Relaxed structures: Ag12GaSn3

One point defect at a time was put into Ag12GaSn3: Ag vacancy (site 1 of 5); Ag vacancy (site 5 of 5); Ag-on-Sn antisite (site 1 of 2). The perfect cell has 32 atoms. Its lattice was held, and the atoms relaxed.

Ag12GaSn3 (P4/mmm), relaxed in r2SCAN:
{"group": "P4/mmm", "cell": {"a": 4.186, "c": 16.754}, "sites": [["Ag", "1a", 0, 0, 0], ["Ag", "1b", 0, 0, 0.5], ["Ag", "2g", 0, 0, 0.2446], ["Ag", "4i", 0, 0.5, 0.1172], ["Ag", "4i", 0, 0.5, 0.3723], ["Ga", "1c", 0.5, 0.5, 0], ["Sn", "1d", 0.5, 0.5, 0.5], ["Sn", "2h", 0.5, 0.5, 0.2451]]}

Ag12GaSn3 (P4/mmm), relaxed in PBEsol:
{"group": "P4/mmm", "cell": {"a": 4.138, "c": 16.553}, "sites": [["Ag", "1a", 0, 0, 0], ["Ag", "1b", 0, 0, 0.5], ["Ag", "2g", 0, 0, 0.2447], ["Ag", "4i", 0, 0.5, 0.1174], ["Ag", "4i", 0, 0.5, 0.3724], ["Ga", "1c", 0.5, 0.5, 0], ["Sn", "1d", 0.5, 0.5, 0.5], ["Sn", "2h", 0.5, 0.5, 0.2452]]}

A neutral Ag vacancy (site 1 of 5) in Ag12GaSn3 (P4/mmm), 32-atom cell, relaxed in r2SCAN:
{"group": "I4/mmm", "cell": {"a": 5.919, "c": 33.509}, "sites": [["Ag", "2b", 0, 0, 0.5], ["Ag", "4e", 0, 0, 0.1203], ["Ag", "4e", 0, 0, 0.2502], ["Ag", "4e", 0, 0, 0.3786], ["Ag", "16m", 0.2447, 0.2447, 0.0558], ["Ag", "16m", 0.2494, 0.2494, 0.1854], ["Ga", "4c", 0, 0.5, 0], ["Sn", "4d", 0, 0.5, 0.25], ["Sn", "8g", 0, 0.5, 0.1208]]}

A neutral Ag vacancy (site 1 of 5) in Ag12GaSn3 (P4/mmm), 32-atom cell, relaxed in PBEsol:
{"group": "I4/mmm", "cell": {"a": 5.852, "c": 33.107}, "sites": [["Ag", "2b", 0, 0, 0.5], ["Ag", "4e", 0, 0, 0.1204], ["Ag", "4e", 0, 0, 0.2502], ["Ag", "4e", 0, 0, 0.3788], ["Ag", "16m", 0.2451, 0.2451, 0.056], ["Ag", "16m", 0.2495, 0.2495, 0.1855], ["Ga", "4c", 0, 0.5, 0], ["Sn", "4d", 0, 0.5, 0.25], ["Sn", "8g", 0, 0.5, 0.1209]]}

A neutral Ag vacancy (site 5 of 5) in Ag12GaSn3 (P4/mmm), 32-atom cell, relaxed in r2SCAN:
31
Lattice="-4.1856 4.1856 0 4.1856 4.1856 0 0 -4.1856 -16.7545" pbc="T T T"
Ag 0 0.011 -16.74
Ga -2.082 2.093 -16.728
Ga 2.082 2.093 -16.728
Ag 0 4.175 -16.74
Ag 0 -2.093 -14.766
Ag -2.093 0 -14.778
Ag 2.093 0 -14.778
Ag 0 2.093 -14.725
Ag 0 0.017 -12.637
Sn -2.153 2.093 -12.573
Sn 2.153 2.093 -12.573
Ag 0 4.169 -12.637
Ag -2.093 0 -10.518
Ag 2.093 0 -10.518
Ag 0 2.093 -10.52
Sn -2.14 2.093 -8.453
Sn 2.14 2.093 -8.453
Ag 0 0.01 -8.402
Ag 0 4.175 -8.402
Ag 0 2.093 -6.306
Ag -2.093 4.186 -6.253
Ag 2.093 4.186 -6.253
Ag 0 6.278 -6.274
Ag 0 -0.003 -4.108
Sn -2.08 2.093 -4.128
Sn 2.08 2.093 -4.128
Ag 0 4.188 -4.108
Ag -2.093 4.186 -1.962
Ag 2.093 4.186 -1.962
Ag 0 6.278 -1.968
Ag 0 2.093 -1.946

A neutral Ag vacancy (site 5 of 5) in Ag12GaSn3 (P4/mmm), 32-atom cell, relaxed in PBEsol:
31
Lattice="-4.1383 4.1383 0 4.1383 4.1383 0 0 -4.1383 -16.5533" pbc="T T T"
Ag 0 0.011 -16.539
Ga -2.059 2.069 -16.528
Ga 2.059 2.069 -16.528
Ag 0 4.127 -16.539
Ag 0 -2.069 -14.587
Ag -2.069 0 -14.592
Ag 2.069 0 -14.592
Ag 0 2.069 -14.548
Ag 0 0.028 -12.483
Ag 0 4.11 -12.483
Sn -2.145 2.069 -12.416
Sn 2.145 2.069 -12.416
Ag -2.069 0 -10.391
Ag 2.069 0 -10.391
Ag 0 2.069 -10.392
Sn -2.134 2.069 -8.356
Sn 2.134 2.069 -8.356
Ag 0 0.023 -8.302
Ag 0 4.115 -8.302
Ag 0 2.069 -6.227
Ag -2.069 4.138 -6.183
Ag 2.069 4.138 -6.183
Ag 0 6.207 -6.197
Ag 0 -0.001 -4.06
Sn -2.058 2.069 -4.08
Sn 2.058 2.069 -4.08
Ag 0 4.14 -4.06
Ag 0 2.069 -1.927
Ag -2.069 4.138 -1.943
Ag 2.069 4.138 -1.943
Ag 0 6.207 -1.949

A neutral Ag-on-Sn antisite (site 1 of 2) in Ag12GaSn3 (P4/mmm), 32-atom cell, relaxed in r2SCAN:
{"group": "I4/mmm", "cell": {"a": 5.919, "c": 33.509}, "sites": [["Ag", "2a", 0, 0, 0], ["Ag", "4c", 0, 0.5, 0], ["Ag", "4d", 0, 0.5, 0.25], ["Ag", "8g", 0, 0.5, 0.1268], ["Ag", "16m", 0.2477, 0.2477, 0.0624], ["Ag", "16m", 0.2496, 0.2496, 0.1909], ["Ga", "4e", 0, 0, 0.2506], ["Sn", "2b", 0, 0, 0.5], ["Sn", "4e", 0, 0, 0.1258], ["Sn", "4e", 0, 0, 0.3731]]}

A neutral Ag-on-Sn antisite (site 1 of 2) in Ag12GaSn3 (P4/mmm), 32-atom cell, relaxed in PBEsol:
{"group": "I4/mmm", "cell": {"a": 5.852, "c": 33.107}, "sites": [["Ag", "2a", 0, 0, 0], ["Ag", "4c", 0, 0.5, 0], ["Ag", "4d", 0, 0.5, 0.25], ["Ag", "8g", 0, 0.5, 0.1267], ["Ag", "16m", 0.2475, 0.2475, 0.0623], ["Ag", "16m", 0.2498, 0.2498, 0.1908], ["Ga", "4e", 0, 0, 0.2503], ["Sn", "2b", 0, 0, 0.5], ["Sn", "4e", 0, 0, 0.1261], ["Sn", "4e", 0, 0, 0.3738]]}
